Relaxed structures: TaC

In TaC, every C atom was replaced by P or As. Each began in the structure of TaC, and the atoms and the lattice relaxed within its symmetry.

TaC (P63/mmc), relaxed in rev-vdW-DF2 (Quantum ESPRESSO):
{"group": "P6_3/mmc", "cell": {"a": 3.698, "c": 4.405}, "sites": [["C", "2c", "1/3", "2/3", 0.25], ["Ta", "2d", "1/3", "2/3", 0.75]]}

TaC (P63/mmc), relaxed in SCAN (VASP):
{"group": "P6_3/mmc", "cell": {"a": 3.683, "c": 4.388}, "sites": [["C", "2c", "1/3", "2/3", 0.25], ["Ta", "2d", "1/3", "2/3", 0.75]]}

TaP (P63/mmc), unstable to distortion according to a learned potential, relaxed in r2SCAN (VASP):
{"group": "P6_3/mmc", "cell": {"a": 4.221, "c": 4.952}, "sites": [["P", "2c", "1/3", "2/3", 0.25], ["Ta", "2d", "1/3", "2/3", 0.75]]}

TaP (P63/mmc), unstable to distortion according to a learned potential, relaxed in PBEsol (VASP):
{"group": "P6_3/mmc", "cell": {"a": 4.207, "c": 4.918}, "sites": [["P", "2c", "1/3", "2/3", 0.25], ["Ta", "2d", "1/3", "2/3", 0.75]]}

TaP (P63/mmc), unstable to distortion according to a learned potential, relaxed in LDA (SIESTA):
{"group": "P6_3/mmc", "cell": {"a": 4.174, "c": 4.882}, "sites": [["P", "2c", "1/3", "2/3", 0.25], ["Ta", "2d", "1/3", "2/3", 0.75]]}

TaAs (P63/mmc), unstable to distortion according to a learned potential, relaxed in r2SCAN (VASP):
{"group": "P6_3/mmc", "cell": {"a": 4.396, "c": 5.149}, "sites": [["As", "2c", "1/3", "2/3", 0.25], ["Ta", "2d", "1/3", "2/3", 0.75]]}

TaAs (P63/mmc), unstable to distortion according to a learned potential, relaxed in PBEsol (VASP):
{"group": "P6_3/mmc", "cell": {"a": 4.382, "c": 5.113}, "sites": [["As", "2c", "1/3", "2/3", 0.25], ["Ta", "2d", "1/3", "2/3", 0.75]]}

TaAs (P63/mmc), unstable to distortion according to a learned potential, relaxed in rev-vdW-DF2 (Quantum ESPRESSO):
{"group": "P6_3/mmc", "cell": {"a": 4.406, "c": 5.161}, "sites": [["As", "2c", "1/3", "2/3", 0.25], ["Ta", "2d", "1/3", "2/3", 0.75]]}

TaAs (P63/mmc), unstable to distortion according to a learned potential, relaxed in SCAN (VASP):
{"group": "P6_3/mmc", "cell": {"a": 4.367, "c": 5.112}, "sites": [["As", "2c", "1/3", "2/3", 0.25], ["Ta", "2d", "1/3", "2/3", 0.75]]}

TaAs (P63/mmc), unstable to distortion according to a learned potential, relaxed in LDA (SIESTA):
{"group": "P6_3/mmc", "cell": {"a": 4.352, "c": 5.095}, "sites": [["As", "2c", "1/3", "2/3", 0.25], ["Ta", "2d", "1/3", "2/3", 0.75]]}
